Crystal record: K2AlInSb2 (P2/m)

K2AlInSb2 was derived from KInSb (C2/m) by making a 2 + 2 superlattice of In and Al (100) planes (on the ordered crystal's own axes).

HSE06: hybrid DFT (our DFT code), gave the structure
r2SCAN: meta-GGA DFT (our DFT code), relaxed for itself
PET-OMAD-S: machine-learned potential, relaxed for itself
TPSS: meta-GGA DFT (VASP), at the HSE06 geometry

Computing times, on virtual CPUs of a shared AMD EPYC server
Method | k-points | One run
HSE06 (our DFT code) | 5×3×2 | 91 s on 2 CPUs
r2SCAN (our DFT code) | 5×3×2 | 75 s on 1 CPU
TPSS (VASP) | 5×3×2 | not given
PET-OMAD-S | n/a | under 1 s on 1 CPU
One run is the wall time to compute the 12-atom cell from scratch, at fixed geometry with those k-points, plus any analysis of its bands, orbitals and charges, which differs between methods.

Spin-orbit coupling is left out of the properties listed below, though the crystal holds Sb.

data_K2AlInSb2
_symmetry_space_group_name_H-M 'P2/m'
_symmetry_Int_Tables_number 10
_cell_length_a 8.174
_cell_length_b 4.564
_cell_length_c 11.392
_cell_angle_alpha 90
_cell_angle_beta 99.71
_cell_angle_gamma 90
loop_
_atom_site_label
_atom_site_fract_x
_atom_site_fract_y
_atom_site_fract_z
K1 0.3191 0 0.1234
K2 0.3379 0.5 0.6224
Al1 0.036 0 0.3872
In1 0.0477 0.5 0.8827
Sb1 0.7766 0 0.1868
Sb2 0.2051 0.5 0.3305

Band gap (eV): HSE06 gives 0.69, r2SCAN gives 0.53, TPSS gives 0.38
Formation energy (eV/atom): HSE06 gives −0.407, r2SCAN gives −0.457, PET-OMAD-S gives −0.318
Volume per atom (Å³): HSE06 gives 34.91, r2SCAN gives 34.80, PET-OMAD-S gives 33.79
Bulk modulus (GPa): PET-OMAD-S gives 22
Harmonic-mean electron mass (m_e): HSE06 gives 0.193, r2SCAN gives 0.207
Harmonic-mean hole mass (m_e): HSE06 gives 0.46, r2SCAN gives 0.48

In HSE06 the gap is indirect.

At 0 K, PET-OMAD-S finds no imaginary vibration in a supercell of 48 atoms.